Relaxed structures: MoSeS

In MoSeS, one Mo atom in 12 (next to 6 S) was replaced by Fe, W or Bi. All runs used one cell of 36 atoms, in which the atoms and the lattice relaxed.

Fe substituting for Mo (next to 6 S) in MoSeS (P-3m1), 1 in 12, spin-polarized, relaxed in PBE+D3(BJ) (VASP):
{"group": "P31m", "cell": {"a": 5.563, "c": 24.67}, "sites": [["Fe", "1a", 0, 0, 0.121], ["Mo", "1a", 0, 0, 0.6292], ["Mo", "2b", "1/3", "2/3", 0.121], ["Mo", "2b", "1/3", "2/3", 0.6292], ["Mo", "3c", 0, 0.3334, 0.8805], ["Mo", "3c", 0, 0.3337, 0.3692], ["S", "1a", 0, 0, 0.8179], ["S", "1a", 0, 0, 0.9429], ["S", "2b", "1/3", "2/3", 0.8179], ["S", "2b", "1/3", "2/3", 0.9432], ["S", "3c", 0, 0.318, 0.0609], ["S", "3c", 0, 0.3185, 0.1812], ["Se", "1a", 0, 0, 0.3006], ["Se", "1a", 0, 0, 0.4381], ["Se", "2b", "1/3", "2/3", 0.3002], ["Se", "2b", "1/3", "2/3", 0.4382], ["Se", "3c", 0, 0.3333, 0.5603], ["Se", "3c", 0, 0.3333, 0.6981]]}

W substituting for Mo (next to 6 S) in MoSeS (P-3m1), 1 in 12, relaxed in PBE+D3(BJ) (VASP):
{"group": "P31m", "cell": {"a": 5.561, "c": 24.822}, "sites": [["Mo", "1a", 0, 0, 0.6293], ["Mo", "2b", "1/3", "2/3", 0.1208], ["Mo", "2b", "1/3", "2/3", 0.6293], ["Mo", "3c", 0, 0.3333, 0.879], ["Mo", "3c", 0, 0.3333, 0.3709], ["S", "1a", 0, 0, 0.8167], ["S", "1a", 0, 0, 0.9412], ["S", "2b", "1/3", "2/3", 0.8167], ["S", "2b", "1/3", "2/3", 0.9412], ["S", "3c", 0, 0.3327, 0.1832], ["S", "3c", 0, 0.3327, 0.0585], ["Se", "1a", 0, 0, 0.3024], ["Se", "1a", 0, 0, 0.4394], ["Se", "2b", "1/3", "2/3", 0.3024], ["Se", "2b", "1/3", "2/3", 0.4394], ["Se", "3c", 0, "1/3", 0.5608], ["Se", "3c", 0, "1/3", 0.6978], ["W", "1a", 0, 0, 0.1208]]}

Bi substituting for Mo (next to 6 S) in MoSeS (P-3m1), 1 in 12, spin-polarized, relaxed in PBE+D3(BJ) (VASP):
{"group": "P31m", "cell": {"a": 5.686, "c": 24.563}, "sites": [["Bi", "1a", 0, 0, 0.1207], ["Mo", "1a", 0, 0, 0.629], ["Mo", "2b", "1/3", "2/3", 0.1216], ["Mo", "2b", "1/3", "2/3", 0.629], ["Mo", "3c", 0, 0.333, 0.3707], ["Mo", "3c", 0, 0.3331, 0.8789], ["S", "1a", 0, 0, 0.817], ["S", "1a", 0, 0, 0.9413], ["S", "2b", "1/3", "2/3", 0.8169], ["S", "2b", "1/3", "2/3", 0.9407], ["S", "3c", 0, 0.3815, 0.1868], ["S", "3c", 0, 0.3835, 0.056], ["Se", "1a", 0, 0, 0.3021], ["Se", "1a", 0, 0, 0.4389], ["Se", "2b", "1/3", "2/3", 0.3029], ["Se", "2b", "1/3", "2/3", 0.4388], ["Se", "3c", 0, 0.3333, 0.6971], ["Se", "3c", 0, 0.3333, 0.5609]]}
